Relaxed structures: TaGe2

In TaGe2, one Ge atom in 18 was replaced by Si, Ga or Bi. All runs used one cell of 27 atoms, in which the atoms and the lattice relaxed.

TaGe2 (P3212), relaxed in r2SCAN:
{"group": "P3_212", "cell": {"a": 4.97, "c": 6.746}, "sites": [["Ge", "3b", 0.1636, 0.3272, "5/6"], ["Ge", "3b", 0.3272, 0.1636, 0.5], ["Ta", "3b", 0.0002, 0.5001, 0.5]]}

TaGe2 (P3212), relaxed in HSE06:
{"group": "P3_212", "cell": {"a": 4.964, "c": 6.734}, "sites": [["Ge", "3b", 0.1634, 0.3268, "5/6"], ["Ge", "3b", 0.3269, 0.1634, 0.5], ["Ta", "3b", 0.0003, 0.5002, 0.5]]}

TaGe2 (P3212), relaxed in HSE03:
{"group": "P3_212", "cell": {"a": 4.969, "c": 6.741}, "sites": [["Ge", "3a", 0.1636, 0.3272, "1/3"], ["Ge", "3a", 0.3272, 0.1636, 0], ["Ta", "3a", 0.0002, 0.5001, 0]]}

Si substituting for Ge in TaGe2 (P3212), 1 in 18, relaxed in r2SCAN:
27
Lattice="-2.4819 -4.296 6.7343 4.9592 0 6.7325 -2.4819 4.296 6.7343" pbc="T T T"
Ge -1.214 -0.696 4.479
Ge 1.217 0.709 4.486
Ta -1.244 2.145 4.489
Si -2.482 -2.909 6.734
Ge -0.013 -1.413 6.722
Ta -2.482 -0.031 6.734
Ta 2.495 0.011 6.728
Ge -0.006 1.403 6.734
Ge -2.482 2.918 6.734
Ta -1.257 -2.15 8.953
Ge 1.219 -0.709 8.975
Ge -1.224 0.7 8.978
Ge 3.76 0.72 8.95
Ta 1.232 2.146 8.978
Ge -1.267 3.589 8.981
Ta 1.252 -2.15 11.248
Ge -1.223 -0.709 11.226
Ge 1.219 0.7 11.223
Ta -1.237 2.146 11.223
Ge 1.262 3.589 11.22
Ge -3.764 0.72 11.251
Ge 0.008 -1.413 13.479
Ta -2.499 0.011 13.473
Ge 0.001 1.403 13.467
Ge 1.21 -0.696 15.722
Ge -1.222 0.709 15.715
Ta 1.24 2.145 15.712

Si substituting for Ge in TaGe2 (P3212), 1 in 18, relaxed in PBEsol:
27
Lattice="-2.467 -4.2698 6.7263 4.9292 0 6.7245 -2.467 4.2698 6.7263" pbc="T T T"
Ge -1.211 -0.693 4.474
Ge 1.214 0.706 4.48
Ta -1.237 2.132 4.483
Si -2.467 -2.885 6.726
Ge -0.012 -1.408 6.715
Ta -2.467 -0.029 6.726
Ta 2.479 0.01 6.72
Ge -0.005 1.399 6.725
Ge -2.467 2.893 6.726
Ta -1.248 -2.137 8.944
Ge 3.732 0.716 8.941
Ge 1.214 -0.706 8.965
Ge -1.219 0.697 8.968
Ta 1.225 2.133 8.967
Ge -1.256 3.565 8.97
Ta 1.243 -2.137 11.233
Ge -1.219 -0.706 11.213
Ge -3.737 0.716 11.236
Ge 1.214 0.697 11.209
Ta -1.23 2.133 11.21
Ge 1.251 3.565 11.207
Ge 0.007 -1.408 13.462
Ta -2.483 0.01 13.457
Ge 0 1.399 13.452
Ge 1.206 -0.693 15.703
Ge -1.218 0.706 15.697
Ta 1.232 2.132 15.694

Si substituting for Ge in TaGe2 (P3212), 1 in 18, relaxed in HSE06:
27
Lattice="-2.4788 -4.2899 6.7234 4.9524 0 6.7214 -2.4788 4.2899 6.7234" pbc="T T T"
Ge -1.211 -0.694 4.472
Ge 1.214 0.708 4.478
Ta -1.243 2.142 4.482
Si -2.479 -2.907 6.723
Ge -0.011 -1.409 6.712
Ta -2.479 -0.031 6.723
Ta 2.49 0.01 6.717
Ge -0.006 1.4 6.723
Ge -2.479 2.914 6.723
Ta -1.257 -2.147 8.937
Ge 3.754 0.717 8.937
Ge 1.215 -0.707 8.961
Ge -1.221 0.698 8.963
Ta 1.23 2.144 8.964
Ge -1.267 3.585 8.966
Ta 1.251 -2.147 11.231
Ge -1.22 -0.707 11.207
Ge -3.759 0.717 11.232
Ge 1.216 0.698 11.205
Ta -1.235 2.144 11.204
Ge 1.262 3.585 11.202
Ge 0.001 1.4 13.446
Ge 0.006 -1.409 13.457
Ta -2.495 0.01 13.452
Ge 1.206 -0.694 15.696
Ge -1.22 0.708 15.69
Ta 1.238 2.142 15.686

Ga substituting for Ge in TaGe2 (P3212), 1 in 18, relaxed in r2SCAN:
27
Lattice="-2.4745 -4.3015 6.7518 4.967 0 6.7585 -2.4745 4.3015 6.7518" pbc="T T T"
Ge -1.229 -0.706 4.498
Ge 1.212 0.689 4.51
Ta -1.234 2.143 4.496
Ga -2.474 -2.879 6.752
Ge -0.035 -1.427 6.756
Ta -2.474 0.044 6.752
Ta 2.471 -0.017 6.76
Ge 0.005 1.408 6.757
Ge -2.474 2.92 6.752
Ta -1.214 -2.149 9.044
Ge 1.221 -0.698 8.996
Ge -1.206 0.702 9.013
Ge 3.776 0.707 8.982
Ta 1.252 2.153 9
Ge -1.262 3.606 9.003
Ta 1.232 -2.149 11.218
Ge 1.224 0.702 11.249
Ge -1.203 -0.698 11.266
Ge -3.758 0.707 11.281
Ta -1.234 2.153 11.262
Ge 1.28 3.606 11.259
Ge 0.053 -1.427 13.506
Ta -2.453 -0.017 13.502
Ge 0.013 1.408 13.506
Ge 1.247 -0.706 15.764
Ge -1.194 0.689 15.752
Ta 1.252 2.143 15.766

Ga substituting for Ge in TaGe2 (P3212), 1 in 18, relaxed in PBEsol:
27
Lattice="-2.4598 -4.2761 6.7413 4.9374 0 6.748 -2.4598 4.2761 6.7413" pbc="T T T"
Ge -1.225 -0.704 4.491
Ge 1.209 0.689 4.503
Ta -1.228 2.13 4.49
Ga -2.46 -2.859 6.741
Ge -0.032 -1.421 6.746
Ta -2.46 0.041 6.741
Ta 2.457 -0.016 6.747
Ge 0.005 1.403 6.746
Ge -2.46 2.9 6.741
Ta -1.207 -2.137 9.027
Ge 1.219 -0.697 8.982
Ge -1.202 0.7 8.998
Ge 3.749 0.705 8.969
Ta 1.245 2.14 8.987
Ge -1.25 3.581 8.99
Ta 1.225 -2.137 11.204
Ge -1.201 -0.697 11.248
Ge 1.22 0.7 11.232
Ta -1.227 2.14 11.244
Ge 1.268 3.581 11.241
Ge -3.731 0.705 11.262
Ge 0.05 -1.421 13.485
Ta -2.439 -0.016 13.483
Ge 0.013 1.403 13.485
Ge 1.242 -0.704 15.74
Ge -1.191 0.689 15.728
Ta 1.245 2.13 15.741

Ga substituting for Ge in TaGe2 (P3212), 1 in 18, relaxed in HSE06:
27
Lattice="-2.4711 -4.2955 6.7431 4.9604 0 6.7498 -2.4711 4.2955 6.7431" pbc="T T T"
Ge -1.225 -0.705 4.492
Ge 1.209 0.687 4.505
Ta -1.232 2.14 4.49
Ga -2.471 -2.877 6.743
Ge -0.033 -1.422 6.749
Ta -2.471 0.049 6.743
Ge 0.006 1.405 6.748
Ge -2.471 2.915 6.743
Ta 2.467 -0.019 6.752
Ta -1.211 -2.145 9.035
Ge 1.218 -0.696 8.984
Ge -1.202 0.7 9.002
Ge 3.772 0.704 8.972
Ta 1.251 2.15 8.988
Ge -1.261 3.602 8.991
Ta 1.229 -2.145 11.201
Ge 1.22 0.7 11.234
Ta -1.233 2.15 11.248
Ge 1.279 3.602 11.245
Ge -1.2 -0.696 11.252
Ge -3.753 0.704 11.264
Ge 0.051 -1.422 13.487
Ta -2.449 -0.019 13.484
Ge 0.012 1.405 13.488
Ge 1.243 -0.705 15.744
Ge -1.191 0.687 15.731
Ta 1.25 2.14 15.746

Bi substituting for Ge in TaGe2 (P3212), 1 in 18, relaxed in r2SCAN:
27
Lattice="-2.5035 -4.3511 6.7894 5.0267 0 6.7966 -2.5035 4.3511 6.7894" pbc="T T T"
Ge 1.229 0.693 4.539
Ta -1.228 2.201 4.522
Ge -1.227 -0.725 4.561
Bi -2.503 -2.92 6.789
Ge 0.057 -1.397 6.825
Ta 2.477 -0.029 6.8
Ta -2.503 0.068 6.789
Ge 0.014 1.436 6.791
Ge -2.503 2.831 6.789
Ge 1.234 -0.681 9.058
Ge -1.212 0.722 9.052
Ta 1.274 2.18 9.054
Ge -1.254 3.635 9.06
Ta -1.177 -2.157 9.153
Ge 3.71 0.66 9.163
Ta 1.197 -2.157 11.222
Ge -3.691 0.66 11.212
Ge -1.214 -0.681 11.317
Ge 1.232 0.722 11.323
Ta -1.254 2.18 11.322
Ge 1.274 3.635 11.315
Ge -0.038 -1.397 13.551
Ta -2.457 -0.029 13.575
Ge 0.005 1.436 13.585
Ge 1.247 -0.725 15.814
Ge -1.209 0.693 15.836
Ta 1.248 2.201 15.854

Bi substituting for Ge in TaGe2 (P3212), 1 in 18, relaxed in PBEsol:
27
Lattice="-2.4861 -4.3234 6.7804 4.9928 0 6.788 -2.4861 4.3234 6.7804" pbc="T T T"
Ge 1.224 0.692 4.534
Ta -1.221 2.185 4.518
Ge -1.222 -0.726 4.555
Bi -2.486 -2.901 6.78
Ge 0.057 -1.391 6.816
Ta 2.461 -0.028 6.792
Ta -2.486 0.066 6.78
Ge 0.014 1.429 6.783
Ge -2.486 2.814 6.78
Ge 1.229 -0.679 9.047
Ge -1.21 0.72 9.042
Ta 1.265 2.167 9.043
Ge -1.243 3.612 9.048
Ta -1.174 -2.143 9.138
Ge 3.686 0.658 9.15
Ta 1.194 -2.143 11.211
Ge -3.666 0.658 11.199
Ge -1.208 -0.679 11.302
Ge 1.231 0.72 11.307
Ta -1.244 2.167 11.306
Ge 1.264 3.612 11.301
Ge -0.036 -1.391 13.533
Ta -2.441 -0.028 13.557
Ge 0.007 1.429 13.566
Ge 1.243 -0.726 15.794
Ge -1.203 0.692 15.815
Ta 1.242 2.185 15.831

Bi substituting for Ge in TaGe2 (P3212), 1 in 18, relaxed in HSE06:
27
Lattice="-2.4987 -4.3431 6.7771 5.0166 0 6.7841 -2.4987 4.3431 6.7771" pbc="T T T"
Ge 1.227 0.692 4.531
Ta -1.223 2.199 4.514
Ge -1.223 -0.724 4.553
Bi -2.499 -2.916 6.777
Ge 0.055 -1.392 6.812
Ta 2.476 -0.028 6.789
Ta -2.499 0.064 6.777
Ge 0.014 1.431 6.779
Ge -2.499 2.829 6.777
Ge 1.23 -0.681 9.042
Ge -1.21 0.719 9.036
Ta 1.272 2.175 9.036
Ge -1.254 3.628 9.043
Ta -1.178 -2.155 9.133
Ge 3.709 0.661 9.145
Ta 1.197 -2.155 11.205
Ge -3.69 0.661 11.193
Ge -1.211 -0.681 11.296
Ge 1.229 0.719 11.302
Ta -1.253 2.175 11.303
Ge 1.273 3.628 11.295
Ge -0.036 -1.392 13.526
Ta -2.457 -0.028 13.549
Ge 0.005 1.431 13.56
Ge 1.242 -0.724 15.785
Ge -1.208 0.692 15.807
Ta 1.243 2.199 15.824

Bi substituting for Ge in TaGe2 (P3212), 1 in 18, relaxed in HSE03:
27
Lattice="-2.5013 -4.3476 6.7863 5.022 0 6.7935 -2.5013 4.3476 6.7863" pbc="T T T"
Ge 1.229 0.693 4.538
Ta -1.225 2.2 4.521
Ge -1.225 -0.726 4.56
Bi -2.501 -2.919 6.786
Ge 0.056 -1.395 6.822
Ta 2.478 -0.028 6.798
Ta -2.501 0.065 6.786
Ge 0.014 1.433 6.788
Ge -2.501 2.831 6.786
Ge -1.212 0.721 9.049
Ta 1.273 2.178 9.049
Ta -1.179 -2.156 9.146
Ge 1.232 -0.682 9.054
Ge -1.254 3.632 9.056
Ge 3.711 0.661 9.158
Ta 1.198 -2.156 11.22
Ge -3.692 0.661 11.209
Ge -1.213 -0.682 11.312
Ge 1.232 0.721 11.318
Ta -1.254 2.178 11.318
Ge 1.274 3.632 11.311
Ge -0.036 -1.395 13.545
Ta -2.459 -0.028 13.568
Ge 0.005 1.433 13.578
Ge 1.245 -0.726 15.806
Ge -1.209 0.693 15.829
Ta 1.245 2.2 15.846
